Relaxed structures: Cd2Zn3O5

In Cd2Zn3O5, one Zn atom in 12 (site 1 of 2) was replaced by Mg or Mn. All runs used one cell of 40 atoms, in which the atoms and the lattice relaxed.

Cd2Zn3O5 (R-3m), relaxed in r2SCAN:
{"group": "R-3m", "cell": {"a": 3.129, "c": 38.849}, "sites": [["Cd", "6c", 0, 0, 0.0987], ["O", "3a", 0, 0, 0], ["O", "6c", 0, 0, 0.1969], ["O", "6c", 0, 0, 0.3943], ["Zn", "3b", 0, 0, 0.5], ["Zn", "6c", 0, 0, 0.3025]]}

Cd2Zn3O5 (R-3m), relaxed in PBEsol:
{"group": "R-3m", "cell": {"a": 3.122, "c": 38.794}, "sites": [["Cd", "6c", 0, 0, 0.0987], ["O", "3a", 0, 0, 0], ["O", "6c", 0, 0, 0.1968], ["O", "6c", 0, 0, 0.3942], ["Zn", "3b", 0, 0, 0.5], ["Zn", "6c", 0, 0, 0.3025]]}

Cd2Zn3O5 (R-3m), relaxed in r2SCAN+rVV10:
{"group": "R-3m", "cell": {"a": 3.118, "c": 38.729}, "sites": [["Cd", "6c", 0, 0, 0.0987], ["O", "3a", 0, 0, 0], ["O", "6c", 0, 0, 0.1968], ["O", "6c", 0, 0, 0.3942], ["Zn", "3b", 0, 0, 0.5], ["Zn", "6c", 0, 0, 0.3025]]}

Cd2Zn3O5 (R-3m), relaxed in revPBE0:
{"group": "R-3m", "cell": {"a": 3.152, "c": 39.04}, "sites": [["Cd", "6c", 0, 0, 0.0988], ["O", "3a", 0, 0, 0], ["O", "6c", 0, 0, 0.1971], ["O", "6c", 0, 0, 0.3947], ["Zn", "3b", 0, 0, 0.5], ["Zn", "6c", 0, 0, 0.3024]]}

Cd2Zn3O5 (R-3m), relaxed in HSE06:
{"group": "R-3m", "cell": {"a": 3.134, "c": 38.839}, "sites": [["Cd", "6c", 0, 0, 0.0988], ["O", "3a", 0, 0, 0], ["O", "6c", 0, 0, 0.1971], ["O", "6c", 0, 0, 0.3946], ["Zn", "3b", 0, 0, 0.5], ["Zn", "6c", 0, 0, 0.3024]]}

Mg substituting for Zn (site 1 of 2) in Cd2Zn3O5 (R-3m), 1 in 12, relaxed in r2SCAN:
{"group": "R3m", "cell": {"a": 6.253, "c": 38.866}, "sites": [["Cd", "3a", 0, 0, 0.0988], ["Cd", "3a", 0, 0, 0.9018], ["Cd", "9b", 0.1668, 0.3336, 0.2345], ["Cd", "9b", 0.1668, 0.3337, 0.432], ["Mg", "3a", 0, 0, 0.3026], ["O", "3a", 0, 0, 0.1968], ["O", "3a", 0, 0, 0.3944], ["O", "3a", 0, 0, 0.6058], ["O", "3a", 0, 0, 0.8031], ["O", "3a", 0, 0, 0.9999], ["O", "9b", 0.0029, 0.5014, 0.9998], ["O", "9b", 0.1667, 0.3334, 0.7275], ["O", "9b", 0.1667, 0.3335, 0.1365], ["O", "9b", 0.1669, 0.3338, 0.5303], ["O", "9b", 0.168, 0.336, 0.9392], ["Zn", "3a", 0, 0, 0.4999], ["Zn", "3a", 0, 0, 0.697], ["Zn", "9b", 0.0002, 0.5001, 0.5], ["Zn", "9b", 0.0005, 0.5002, 0.6976], ["Zn", "9b", 0.1668, 0.3335, 0.6358]]}

Mg substituting for Zn (site 1 of 2) in Cd2Zn3O5 (R-3m), 1 in 12, relaxed in PBEsol:
{"group": "R3m", "cell": {"a": 6.241, "c": 38.815}, "sites": [["Cd", "3a", 0, 0, 0.0982], ["Cd", "3a", 0, 0, 0.9012], ["Cd", "9b", 0.0003, 0.5001, 0.0989], ["Cd", "9b", 0.0004, 0.5002, 0.9013], ["Mg", "3a", 0, 0, 0.6974], ["O", "3a", 0, 0, 0.0002], ["O", "3a", 0, 0, 0.1968], ["O", "3a", 0, 0, 0.3941], ["O", "3a", 0, 0, 0.6056], ["O", "3a", 0, 0, 0.8033], ["O", "9b", 0.0001, 0.5, 0.6059], ["O", "9b", 0.0002, 0.5001, 0.1968], ["O", "9b", 0.0004, 0.5002, 0.8031], ["O", "9b", 0.0022, 0.5011, 0.3941], ["O", "9b", 0.1679, 0.3358, 0.3334], ["Zn", "3a", 0, 0, 0.3031], ["Zn", "3a", 0, 0, 0.5001], ["Zn", "9b", 0.0002, 0.5001, 0.6975], ["Zn", "9b", 0.1668, 0.3336, 0.8333], ["Zn", "9b", 0.167, 0.3339, 0.6356]]}

Mg substituting for Zn (site 1 of 2) in Cd2Zn3O5 (R-3m), 1 in 12, relaxed in r2SCAN+rVV10:
{"group": "R3m", "cell": {"a": 6.23, "c": 38.747}, "sites": [["Cd", "3a", 0, 0, 0.0988], ["Cd", "3a", 0, 0, 0.9018], ["Cd", "9b", 0.1668, 0.3336, 0.2345], ["Cd", "9b", 0.1668, 0.3337, 0.432], ["Mg", "3a", 0, 0, 0.3026], ["O", "3a", 0, 0, 0.1967], ["O", "3a", 0, 0, 0.3944], ["O", "3a", 0, 0, 0.6058], ["O", "3a", 0, 0, 0.8032], ["O", "3a", 0, 0, 0.9999], ["O", "9b", 0.0029, 0.5014, 0.9999], ["O", "9b", 0.1667, 0.3333, 0.7275], ["O", "9b", 0.1667, 0.3335, 0.1365], ["O", "9b", 0.1669, 0.3338, 0.5302], ["O", "9b", 0.168, 0.336, 0.9392], ["Zn", "3a", 0, 0, 0.4999], ["Zn", "3a", 0, 0, 0.6969], ["Zn", "9b", 0.0002, 0.5001, 0.5], ["Zn", "9b", 0.0004, 0.5002, 0.6976], ["Zn", "9b", 0.1668, 0.3335, 0.6358]]}

Mg substituting for Zn (site 1 of 2) in Cd2Zn3O5 (R-3m), 1 in 12, relaxed in revPBE0:
{"group": "R3m", "cell": {"a": 6.299, "c": 39.047}, "sites": [["Cd", "3a", 0, 0, 0.0983], ["Cd", "3a", 0, 0, 0.9012], ["Cd", "9b", 0.0001, 0.5001, 0.0989], ["Cd", "9b", 0.0003, 0.5001, 0.9012], ["Mg", "3a", 0, 0, 0.6976], ["O", "3a", 0, 0, 0.0001], ["O", "3a", 0, 0, 0.1971], ["O", "3a", 0, 0, 0.3946], ["O", "3a", 0, 0, 0.6052], ["O", "3a", 0, 0, 0.803], ["O", "9b", 0.0001, 0.5, 0.6054], ["O", "9b", 0.0001, 0.5001, 0.1971], ["O", "9b", 0.0004, 0.5002, 0.8028], ["O", "9b", 0.0028, 0.5014, 0.3945], ["O", "9b", 0.1681, 0.3362, 0.3335], ["Zn", "3a", 0, 0, 0.3029], ["Zn", "3a", 0, 0, 0.5], ["Zn", "9b", 0.0001, 0.5001, 0.6976], ["Zn", "9b", 0.1668, 0.3336, 0.8333], ["Zn", "9b", 0.1668, 0.3337, 0.6356]]}

Mg substituting for Zn (site 1 of 2) in Cd2Zn3O5 (R-3m), 1 in 12, relaxed in HSE06:
{"group": "R3m", "cell": {"a": 6.263, "c": 38.843}, "sites": [["Cd", "3a", 0, 0, 0.0983], ["Cd", "3a", 0, 0, 0.9012], ["Cd", "9b", 0.0001, 0.5001, 0.0989], ["Cd", "9b", 0.0003, 0.5001, 0.9012], ["Mg", "3a", 0, 0, 0.6975], ["O", "3a", 0, 0, 0.0001], ["O", "3a", 0, 0, 0.1971], ["O", "3a", 0, 0, 0.3945], ["O", "3a", 0, 0, 0.6052], ["O", "3a", 0, 0, 0.803], ["O", "9b", 0, 0.5, 0.6055], ["O", "9b", 0.0001, 0.5001, 0.1971], ["O", "9b", 0.0004, 0.5002, 0.8028], ["O", "9b", 0.0029, 0.5014, 0.3945], ["O", "9b", 0.1681, 0.3363, 0.3335], ["Zn", "3a", 0, 0, 0.3029], ["Zn", "3a", 0, 0, 0.5], ["Zn", "9b", 0.0001, 0.5001, 0.6976], ["Zn", "9b", 0.1668, 0.3336, 0.8333], ["Zn", "9b", 0.1668, 0.3336, 0.6356]]}

Mn substituting for Zn (site 1 of 2) in Cd2Zn3O5 (R-3m), 1 in 12, spin-polarized, relaxed in r2SCAN:
{"group": "R3m", "cell": {"a": 6.27, "c": 38.931}, "sites": [["Cd", "3a", 0, 0, 0.099], ["Cd", "3a", 0, 0, 0.901], ["Cd", "9b", 0.0009, 0.5005, 0.0991], ["Cd", "9b", 0.1667, 0.3334, 0.2345], ["Mn", "3a", 0, 0, 0.6972], ["O", "3a", 0, 0, 0], ["O", "3a", 0, 0, 0.1969], ["O", "3a", 0, 0, 0.3943], ["O", "3a", 0, 0, 0.6059], ["O", "3a", 0, 0, 0.8031], ["O", "9b", 0, 0.5, 0.1969], ["O", "9b", 0.0004, 0.5002, 0.6057], ["O", "9b", 0.0021, 0.5011, 0.9998], ["O", "9b", 0.1667, 0.3334, 0.1366], ["O", "9b", 0.1673, 0.3347, 0.7278], ["Zn", "3a", 0, 0, 0.3024], ["Zn", "3a", 0, 0, 0.5002], ["Zn", "9b", 0.0001, 0.5001, 0.6976], ["Zn", "9b", 0.1668, 0.3335, 0.8334], ["Zn", "9b", 0.1676, 0.3352, 0.6353]]}

Mn substituting for Zn (site 1 of 2) in Cd2Zn3O5 (R-3m), 1 in 12, spin-polarized, relaxed in PBEsol:
{"group": "R3m", "cell": {"a": 6.251, "c": 38.908}, "sites": [["Cd", "3a", 0, 0, 0.099], ["Cd", "3a", 0, 0, 0.9013], ["Cd", "9b", 0.0001, 0.5, 0.0989], ["Cd", "9b", 0.1672, 0.3345, 0.2341], ["Mn", "3a", 0, 0, 0.3028], ["O", "3a", 0, 0, 0.1969], ["O", "3a", 0, 0, 0.394], ["O", "3a", 0, 0, 0.6061], ["O", "3a", 0, 0, 0.8031], ["O", "3a", 0, 0, 0.9997], ["O", "9b", 0.0001, 0.5001, 0.8032], ["O", "9b", 0.0006, 0.5003, 0.3938], ["O", "9b", 0.0036, 0.5018, 0.9996], ["O", "9b", 0.167, 0.3341, 0.5301], ["O", "9b", 0.169, 0.3381, 0.9397], ["Zn", "3a", 0, 0, 0.4998], ["Zn", "3a", 0, 0, 0.6978], ["Zn", "9b", 0.0002, 0.5001, 0.4999], ["Zn", "9b", 0.0018, 0.5009, 0.6981], ["Zn", "9b", 0.1667, 0.3333, 0.6358]]}

Mn substituting for Zn (site 1 of 2) in Cd2Zn3O5 (R-3m), 1 in 12, spin-polarized, relaxed in r2SCAN+rVV10:
{"group": "R3m", "cell": {"a": 6.247, "c": 38.811}, "sites": [["Cd", "3a", 0, 0, 0.099], ["Cd", "3a", 0, 0, 0.901], ["Cd", "9b", 0.0009, 0.5005, 0.0991], ["Cd", "9b", 0.1667, 0.3334, 0.2345], ["Mn", "3a", 0, 0, 0.6972], ["O", "3a", 0, 0, 0.1969], ["O", "3a", 0, 0, 0.3942], ["O", "3a", 0, 0, 0.606], ["O", "3a", 0, 0, 0.8031], ["O", "3a", 0, 0, 0], ["O", "9b", 0, 0.5, 0.1969], ["O", "9b", 0.0003, 0.5002, 0.6057], ["O", "9b", 0.0021, 0.5011, 0.9998], ["O", "9b", 0.1667, 0.3334, 0.1367], ["O", "9b", 0.1673, 0.3347, 0.7277], ["Zn", "3a", 0, 0, 0.3024], ["Zn", "3a", 0, 0, 0.5002], ["Zn", "9b", 0.0001, 0.5, 0.6975], ["Zn", "9b", 0.1668, 0.3335, 0.8334], ["Zn", "9b", 0.1676, 0.3352, 0.6353]]}

Mn substituting for Zn (site 1 of 2) in Cd2Zn3O5 (R-3m), 1 in 12, spin-polarized, relaxed in revPBE0 (doubtful: the result may have an error that comes from the set-up or the analysis):
{"group": "R3m", "cell": {"a": 6.318, "c": 39.078}, "sites": [["Cd", "3a", 0, 0, 0.0991], ["Cd", "3a", 0, 0, 0.9007], ["Cd", "9b", 0.1667, 0.3334, 0.4321], ["Cd", "9b", 0.1669, 0.3338, 0.2343], ["Mn", "3a", 0, 0, 0.3026], ["O", "3a", 0, 0, 0.0001], ["O", "3a", 0, 0, 0.1971], ["O", "3a", 0, 0, 0.3946], ["O", "3a", 0, 0, 0.6052], ["O", "3a", 0, 0, 0.8029], ["O", "9b", 0.0011, 0.5006, 0.1968], ["O", "9b", 0.0062, 0.5031, 0.6045], ["O", "9b", 0.1668, 0.3335, 0.1362], ["O", "9b", 0.1675, 0.335, 0.7285], ["O", "9b", 0.1701, 0.3401, 0.3341], ["Zn", "3a", 0, 0, 0.4999], ["Zn", "3a", 0, 0, 0.6974], ["Zn", "9b", 0.0002, 0.5001, 0.4999], ["Zn", "9b", 0.0014, 0.5007, 0.698], ["Zn", "9b", 0.1668, 0.3337, 0.6356]]}

Mn substituting for Zn (site 1 of 2) in Cd2Zn3O5 (R-3m), 1 in 12, spin-polarized, relaxed in HSE06 (doubtful: the result may have an error that comes from the set-up or the analysis):
{"group": "R3m", "cell": {"a": 6.283, "c": 38.876}, "sites": [["Cd", "3a", 0, 0, 0.0991], ["Cd", "3a", 0, 0, 0.9007], ["Cd", "9b", 0.1667, 0.3334, 0.4321], ["Cd", "9b", 0.1669, 0.3338, 0.2343], ["Mn", "3a", 0, 0, 0.3026], ["O", "3a", 0, 0, 0.0001], ["O", "3a", 0, 0, 0.197], ["O", "3a", 0, 0, 0.3946], ["O", "3a", 0, 0, 0.6052], ["O", "3a", 0, 0, 0.8029], ["O", "9b", 0.0012, 0.5006, 0.1967], ["O", "9b", 0.0062, 0.5031, 0.6046], ["O", "9b", 0.1668, 0.3335, 0.1362], ["O", "9b", 0.1675, 0.3349, 0.7285], ["O", "9b", 0.1701, 0.3401, 0.3341], ["Zn", "3a", 0, 0, 0.4999], ["Zn", "3a", 0, 0, 0.6974], ["Zn", "9b", 0.0001, 0.5001, 0.4999], ["Zn", "9b", 0.0013, 0.5006, 0.698], ["Zn", "9b", 0.1668, 0.3336, 0.6357]]}
